Relaxed structures: Ta5Ge3

A uniaxial stress strained Ta5Ge3 along [110]. Positive strain is tensile. The atoms and the rest of the lattice relaxed, so that the only stress is the imposed one.

Ta5Ge3 (I4/mcm), -1% uniaxial strain along [110], relaxed in PBE:
{"group": "Fmmm", "cell": {"a": 9.332, "b": 9.451, "c": 12.14}, "sites": [["Ge", "8f", 0.25, 0.25, 0.25], ["Ge", "8g", 0.1369, 0, 0.5], ["Ge", "8h", 0, 0.136, 0], ["Ta", "8e", 0.25, 0.25, 0], ["Ta", "16m", 0, 0.1604, 0.346], ["Ta", "16n", 0.1605, 0, 0.1549]]}

Ta5Ge3 (I4/mcm), -0.5% uniaxial strain along [110], relaxed in PBE:
{"group": "Fmmm", "cell": {"a": 9.379, "b": 9.438, "c": 12.12}, "sites": [["Ge", "8f", 0.25, 0.25, 0.25], ["Ge", "8g", 0.1367, 0, 0.5], ["Ge", "8h", 0, 0.1363, 0], ["Ta", "8e", 0.25, 0.25, 0], ["Ta", "16m", 0, 0.1604, 0.3458], ["Ta", "16n", 0.1604, 0, 0.1546]]}

Ta5Ge3 (I4/mcm), +0.5% uniaxial strain along [110], relaxed in PBE:
{"group": "Fmmm", "cell": {"a": 9.414, "b": 9.473, "c": 12.083}, "sites": [["Ge", "8f", 0.25, 0.25, 0.25], ["Ge", "8g", 0.1368, 0, 0], ["Ge", "8h", 0, 0.1365, 0.5], ["Ta", "8e", 0.25, 0.25, 0], ["Ta", "16m", 0, 0.1603, 0.1541], ["Ta", "16n", 0.1603, 0, 0.3455]]}

Ta5Ge3 (I4/mcm), +1% uniaxial strain along [110], relaxed in PBE:
{"group": "Fmmm", "cell": {"a": 9.402, "b": 9.52, "c": 12.065}, "sites": [["Ge", "8f", 0.25, 0.25, 0.25], ["Ge", "8g", 0.1371, 0, 0], ["Ge", "8h", 0, 0.1363, 0.5], ["Ta", "8e", 0.25, 0.25, 0], ["Ta", "16m", 0, 0.1602, 0.1538], ["Ta", "16n", 0.1603, 0, 0.3454]]}

Ta5Ge3 (I4/mcm), +1% uniaxial strain along [110], other dimensions held, relaxed in PBE:
{"group": "Fmmm", "cell": {"a": 9.426, "b": 9.52, "c": 12.102}, "sites": [["Ge", "8f", 0.25, 0.25, 0.25], ["Ge", "8g", 0.1371, 0, 0], ["Ge", "8h", 0, 0.1365, 0.5], ["Ta", "8e", 0.25, 0.25, 0], ["Ta", "16m", 0, 0.1602, 0.154], ["Ta", "16n", 0.1602, 0, 0.3454]]}
